Computed properties of Hf2Rh2Zn (P4/mbm)

This crystal was modelled from Hf2Co2Zn (P4/mbm) by replacing Co by Rh.

r2SCAN: meta-GGA DFT (VASP), gave the structure
PBEsol: plane-wave DFT (VASP), relaxed for itself
PET-OMat-S: machine-learned potential, relaxed for itself

Computing times, on virtual CPUs of a shared Intel Xeon server
Method | k-points | One run
r2SCAN (VASP) | 5×5×11 | not given
r2SCAN (GPAW) | 5×5×11 | 21 min on 8 CPUs
PBEsol (VASP) | 5×5×11 | not given
PET-OMat-S | n/a | under 1 s on 1 CPU
One run is the wall time to compute the 10-atom cell from scratch, at fixed geometry with those k-points, plus any analysis of its bands, orbitals and charges, which differs between methods.

A machine-learned potential finds that this structure, once disturbed, distorts and gains at least 51 meV per atom. The density of states is a broadened average over interpolated bands, and can be 20% or more from the value at the Fermi level itself.

The crystal is tetragonal (P4/mbm). Its primitive cell in extended XYZ format, in Å:
10
Lattice="7.3716 0 0 0 7.3716 0 0 0 3.2054" pbc="T T T"
Rh 2.682 6.368 1.603
Rh 4.689 1.004 1.603
Rh 1.004 2.682 1.603
Rh 6.368 4.689 1.603
Zn 0 0 1.603
Zn 3.686 3.686 1.603
Hf 1.217 4.903 0
Hf 6.155 2.469 0
Hf 2.469 1.217 0
Hf 4.903 6.155 0

Property | Method and value
Formation energy (eV/atom) | r2SCAN gives −0.686, PBEsol gives −0.622, PET-OMat-S gives −0.629
Volume per atom (Å³) | r2SCAN gives 17.42, PBEsol gives 17.11, PET-OMat-S gives 17.91
Bulk modulus (GPa) | PET-OMat-S gives 138
Density of states at E_F (states/eV per atom) | r2SCAN gives 0.75, PBEsol gives 0.78

It has no band gap in r2SCAN, and the states at the Fermi level are mainly Hf d and Rh d.

At 0 K, PET-OMat-S finds it unstable, with imaginary vibration at the zone centre (down to 84i cm⁻¹).